Relaxed structures: ZrTi2AgN

A uniaxial stress strained ZrTi2AgN along [110]. Positive strain is tensile. The atoms and the rest of the lattice relaxed, so that the only stress is the imposed one.

ZrTi2AgN (P4/mmm), relaxed in r2SCAN+D3(BJ)+SOC (our DFT code):
{"group": "P4/mmm", "cell": {"a": 4.131, "c": 4.428}, "sites": [["Ag", "1c", 0.5, 0.5, 0], ["N", "1b", 0, 0, 0.5], ["Ti", "2e", 0, 0.5, 0.5], ["Zr", "1a", 0, 0, 0]]}

ZrTi2AgN (P4/mmm), relaxed in LDA (CP2K):
{"group": "P4/mmm", "cell": {"a": 4.084, "c": 4.388}, "sites": [["Ag", "1c", 0.5, 0.5, 0], ["N", "1b", 0, 0, 0.5], ["Ti", "2e", 0, 0.5, 0.5], ["Zr", "1a", 0, 0, 0]]}

ZrTi2AgN (P4/mmm), -1% uniaxial strain along [110], relaxed in r2SCAN (our DFT code):
{"group": "Cmmm", "cell": {"a": 5.815, "b": 5.894, "c": 4.459}, "sites": [["Ag", "2b", 0, 0.5, 0], ["N", "2d", 0, 0, 0.5], ["Ti", "4f", 0.25, 0.25, 0.5], ["Zr", "2a", 0, 0, 0]]}

ZrTi2AgN (P4/mmm), -1% uniaxial strain along [110], relaxed in PBEsol (our DFT code):
{"group": "Cmmm", "cell": {"a": 5.766, "b": 5.848, "c": 4.426}, "sites": [["Ag", "2b", 0, 0.5, 0], ["N", "2d", 0, 0, 0.5], ["Ti", "4f", 0.25, 0.25, 0.5], ["Zr", "2a", 0, 0, 0]]}

ZrTi2AgN (P4/mmm), -1% uniaxial strain along [110], relaxed in r2SCAN+D3(BJ)+SOC (our DFT code):
{"group": "Cmmm", "cell": {"a": 5.784, "b": 5.863, "c": 4.436}, "sites": [["Ag", "2b", 0, 0.5, 0], ["N", "2d", 0, 0, 0.5], ["Ti", "4f", 0.25, 0.25, 0.5], ["Zr", "2a", 0, 0, 0]]}

ZrTi2AgN (P4/mmm), -1% uniaxial strain along [110], relaxed in HSE06 (our DFT code):
{"group": "Cmmm", "cell": {"a": 5.806, "b": 5.885, "c": 4.428}, "sites": [["Ag", "2b", 0, 0.5, 0], ["N", "2d", 0, 0, 0.5], ["Ti", "4f", 0.25, 0.25, 0.5], ["Zr", "2a", 0, 0, 0]]}

ZrTi2AgN (P4/mmm), -1% uniaxial strain along [110], relaxed in LDA (CP2K):
{"group": "Cmmm", "cell": {"a": 5.718, "b": 5.799, "c": 4.395}, "sites": [["Ag", "2b", 0, 0.5, 0], ["N", "2d", 0, 0, 0.5], ["Ti", "4f", 0.25, 0.25, 0.5], ["Zr", "2a", 0, 0, 0]]}

ZrTi2AgN (P4/mmm), +1% uniaxial strain along [110], relaxed in r2SCAN (our DFT code):
{"group": "Cmmm", "cell": {"a": 5.853, "b": 5.932, "c": 4.444}, "sites": [["Ag", "2b", 0, 0.5, 0], ["N", "2d", 0, 0, 0.5], ["Ti", "4f", 0.25, 0.25, 0.5], ["Zr", "2a", 0, 0, 0]]}

ZrTi2AgN (P4/mmm), +1% uniaxial strain along [110], relaxed in PBEsol (our DFT code):
{"group": "Cmmm", "cell": {"a": 5.803, "b": 5.883, "c": 4.412}, "sites": [["Ag", "2b", 0, 0.5, 0], ["N", "2d", 0, 0, 0.5], ["Ti", "4f", 0.25, 0.25, 0.5], ["Zr", "2a", 0, 0, 0]]}

ZrTi2AgN (P4/mmm), +1% uniaxial strain along [110], relaxed in r2SCAN+D3(BJ)+SOC (our DFT code):
{"group": "Cmmm", "cell": {"a": 5.821, "b": 5.9, "c": 4.421}, "sites": [["Ag", "2b", 0, 0.5, 0], ["N", "2d", 0, 0, 0.5], ["Ti", "4f", 0.25, 0.25, 0.5], ["Zr", "2a", 0, 0, 0]]}

ZrTi2AgN (P4/mmm), +1% uniaxial strain along [110], relaxed in HSE06 (our DFT code):
{"group": "Cmmm", "cell": {"a": 5.846, "b": 5.923, "c": 4.414}, "sites": [["Ag", "2b", 0, 0.5, 0], ["N", "2d", 0, 0, 0.5], ["Ti", "4f", 0.25, 0.25, 0.5], ["Zr", "2a", 0, 0, 0]]}

ZrTi2AgN (P4/mmm), +1% uniaxial strain along [110], relaxed in LDA (CP2K):
{"group": "Cmmm", "cell": {"a": 5.751, "b": 5.833, "c": 4.382}, "sites": [["Ag", "2b", 0, 0.5, 0], ["N", "2d", 0, 0, 0.5], ["Ti", "4f", 0.25, 0.25, 0.5], ["Zr", "2a", 0, 0, 0]]}

ZrTi2AgN (P4/mmm), +2% uniaxial strain along [110], relaxed in r2SCAN (our DFT code):
{"group": "Cmmm", "cell": {"a": 5.834, "b": 5.991, "c": 4.436}, "sites": [["Ag", "2b", 0, 0.5, 0], ["N", "2d", 0, 0, 0.5], ["Ti", "4f", 0.25, 0.25, 0.5], ["Zr", "2a", 0, 0, 0]]}

ZrTi2AgN (P4/mmm), +2% uniaxial strain along [110], relaxed in PBEsol (our DFT code):
{"group": "Cmmm", "cell": {"a": 5.782, "b": 5.941, "c": 4.405}, "sites": [["Ag", "2b", 0, 0.5, 0], ["N", "2d", 0, 0, 0.5], ["Ti", "4f", 0.25, 0.25, 0.5], ["Zr", "2a", 0, 0, 0]]}

ZrTi2AgN (P4/mmm), +2% uniaxial strain along [110], relaxed in r2SCAN+D3(BJ)+SOC (our DFT code):
{"group": "Cmmm", "cell": {"a": 5.802, "b": 5.959, "c": 4.414}, "sites": [["Ag", "2b", 0, 0.5, 0], ["N", "2d", 0, 0, 0.5], ["Ti", "4f", 0.25, 0.25, 0.5], ["Zr", "2a", 0, 0, 0]]}

ZrTi2AgN (P4/mmm), +2% uniaxial strain along [110], relaxed in HSE06 (our DFT code):
{"group": "Cmmm", "cell": {"a": 5.829, "b": 5.982, "c": 4.408}, "sites": [["Ag", "2b", 0, 0.5, 0], ["N", "2d", 0, 0, 0.5], ["Ti", "4f", 0.25, 0.25, 0.5], ["Zr", "2a", 0, 0, 0]]}

ZrTi2AgN (P4/mmm), +2% uniaxial strain along [110], relaxed in LDA (CP2K):
{"group": "Cmmm", "cell": {"a": 5.728, "b": 5.891, "c": 4.375}, "sites": [["Ag", "2b", 0, 0.5, 0], ["N", "2d", 0, 0, 0.5], ["Ti", "4f", 0.25, 0.25, 0.5], ["Zr", "2a", 0, 0, 0]]}

ZrTi2AgN (P4/mmm), +2% uniaxial strain along [110], other dimensions held, relaxed in r2SCAN (our DFT code):
{"group": "Cmmm", "cell": {"a": 5.873, "b": 5.991, "c": 4.452}, "sites": [["Ag", "2b", 0, 0.5, 0], ["N", "2d", 0, 0, 0.5], ["Ti", "4f", 0.25, 0.25, 0.5], ["Zr", "2a", 0, 0, 0]]}

ZrTi2AgN (P4/mmm), +2% uniaxial strain along [110], other dimensions held, relaxed in PBEsol (our DFT code):
{"group": "Cmmm", "cell": {"a": 5.825, "b": 5.941, "c": 4.419}, "sites": [["Ag", "2b", 0, 0.5, 0], ["N", "2d", 0, 0, 0.5], ["Ti", "4f", 0.25, 0.25, 0.5], ["Zr", "2a", 0, 0, 0]]}

ZrTi2AgN (P4/mmm), +2% uniaxial strain along [110], other dimensions held, relaxed in r2SCAN+D3(BJ)+SOC (our DFT code):
{"group": "Cmmm", "cell": {"a": 5.842, "b": 5.959, "c": 4.428}, "sites": [["Ag", "2b", 0, 0.5, 0], ["N", "2d", 0, 0, 0.5], ["Ti", "4f", 0.25, 0.25, 0.5], ["Zr", "2a", 0, 0, 0]]}

ZrTi2AgN (P4/mmm), +2% uniaxial strain along [110], other dimensions held, relaxed in HSE06 (our DFT code):
{"group": "Cmmm", "cell": {"a": 5.865, "b": 5.982, "c": 4.421}, "sites": [["Ag", "2b", 0, 0.5, 0], ["N", "2d", 0, 0, 0.5], ["Ti", "4f", 0.25, 0.25, 0.5], ["Zr", "2a", 0, 0, 0]]}

ZrTi2AgN (P4/mmm), +2% uniaxial strain along [110], other dimensions held, relaxed in LDA (CP2K):
{"group": "Cmmm", "cell": {"a": 5.775, "b": 5.891, "c": 4.388}, "sites": [["Ag", "2b", 0, 0.5, 0], ["N", "2d", 0, 0, 0.5], ["Ti", "4f", 0.25, 0.25, 0.5], ["Zr", "2a", 0, 0, 0]]}
